Relaxed structures: Fe2Co3Ni4

In Fe2Co3Ni4, one Ni atom in 16 (next to 5 Co, 2 Fe and 5 Ni) was replaced by Mn or Pd. All runs used one cell of 36 atoms, in which the atoms and the lattice relaxed.

Fe2Co3Ni4 (C2/m), spin-polarized, relaxed in PBEsol:
{"group": "C2/m", "cell": {"a": 10.552, "b": 3.446, "c": 5.516, "beta": 108.33}, "sites": [["Co", "2a", 0, 0, 0], ["Co", "4i", 0.1119, 0, 0.6695], ["Fe", "4i", 0.056, 0.5, 0.3293], ["Ni", "4i", 0.1672, 0.5, 0.0015], ["Ni", "4i", 0.2223, 0, 0.334]]}

Mn substituting for Ni (next to 5 Co, 2 Fe and 5 Ni) in Fe2Co3Ni4 (C2/m), 1 in 16, spin-polarized, relaxed in PBEsol:
36
Lattice="-1.7419 3.4456 5.236 -1.7419 -3.4456 5.236 10.6003 0 -0.0061" pbc="T T T"
Ni 7.077 0 0
Co 10.584 0 0.005
Fe 5.342 0 1.718
Co 8.837 0 1.726
Ni 1.757 0 1.755
Ni 1.775 -1.725 3.489
Co 5.333 -1.731 3.494
Fe 8.835 -1.733 3.508
Co -0.018 0 3.466
Fe 3.571 0 3.47
Ni 7.09 0 3.485
Ni 1.775 1.725 3.489
Co 5.333 1.731 3.494
Fe 8.835 1.733 3.508
Ni 0.017 -1.738 5.246
Co 3.576 -1.721 5.238
Ni 7.09 -1.724 5.224
Co -1.731 0 5.224
Mn 1.736 0 5.237
Ni 5.333 0 5.23
Ni 0.017 1.738 5.246
Co 3.576 1.721 5.238
Ni 7.09 1.724 5.224
Fe -1.728 -1.708 6.966
Co 1.785 -1.74 6.982
Ni 5.34 -1.726 6.979
Ni 0.024 0 6.986
Fe 3.612 0 6.963
Co 7.096 0 6.953
Fe -1.728 1.708 6.966
Co 1.785 1.74 6.982
Ni 5.34 1.726 6.979
Fe 1.797 0 8.735
Ni 5.347 0 8.717
Co -1.719 0 8.761
Ni 0.061 0 10.468

Pd substituting for Ni (next to 5 Co, 2 Fe and 5 Ni) in Fe2Co3Ni4 (C2/m), 1 in 16, spin-polarized, relaxed in PBEsol:
36
Lattice="-1.7412 3.4615 5.2578 -1.7412 -3.4615 5.2578 10.5978 0 -0.0056" pbc="T T T"
Co 10.575 0 0.005
Fe 5.346 0 1.717
Co 8.831 0 1.726
Ni 1.758 0 1.764
Ni 1.778 -1.762 3.473
Co 5.336 -1.728 3.517
Fe 8.827 -1.734 3.525
Co -0.034 0 3.485
Fe 3.578 0 3.5
Ni 7.085 0 3.497
Co 5.336 1.728 3.517
Fe 8.827 1.734 3.525
Ni 1.778 1.762 3.473
Ni 7.089 -1.724 5.245
Ni 7.089 1.724 5.245
Ni -0.012 -1.768 5.267
Co 3.596 -1.763 5.251
Pd 1.781 0 5.253
Ni 5.331 0 5.267
Co 8.853 0 5.25
Ni -0.012 1.768 5.267
Co 3.596 1.763 5.251
Co 1.804 -1.78 7.03
Fe -1.737 -1.728 6.989
Ni 5.344 -1.732 7.009
Ni -0.011 0 7.026
Fe 3.616 0 7.018
Co 7.095 0 6.99
Fe -1.737 1.728 6.989
Ni 5.344 1.732 7.009
Co 1.804 1.78 7.03
Co -1.733 0 8.78
Fe 1.801 0 8.769
Ni 5.352 0 8.759
Ni 0.048 0 10.505
Ni 3.607 0 10.51

Pd substituting for Ni (next to 5 Co, 2 Fe and 5 Ni) in Fe2Co3Ni4 (C2/m), 1 in 16, spin-polarized, relaxed in r2SCAN:
36
Lattice="-1.7937 3.3342 5.4654 -1.7937 -3.3342 5.4654 10.9347 0 0.0001" pbc="T T T"
Ni 7.328 0 0.008
Co 10.908 0 0.004
Ni 1.804 0 1.822
Fe 5.516 0 1.814
Co 9.068 0 1.786
Ni 1.834 -1.697 3.613
Ni 1.834 1.697 3.613
Co 5.556 -1.67 3.683
Fe 9.111 -1.668 3.668
Co 0.037 0 3.656
Fe 3.687 0 3.67
Ni 7.314 0 3.652
Co 5.556 1.67 3.683
Fe 9.111 1.668 3.668
Ni -0.015 -1.708 5.468
Co 3.713 -1.72 5.465
Ni 7.315 -1.659 5.46
Pd 1.846 0 5.467
Ni 5.494 0 5.476
Co 9.135 0 5.463
Ni -0.015 1.708 5.468
Co 3.713 1.72 5.465
Ni 7.315 1.659 5.46
Fe -1.786 -1.663 7.258
Co 1.816 -1.737 7.289
Ni 5.52 -1.667 7.285
Ni 0.02 0 7.283
Fe 3.731 0 7.284
Co 7.275 0 7.252
Fe -1.786 1.663 7.258
Co 1.816 1.737 7.289
Ni 5.52 1.667 7.285
Co -1.74 0 9.135
Fe 1.869 0 9.112
Ni 5.519 0 9.117
Ni 0.047 0 10.915
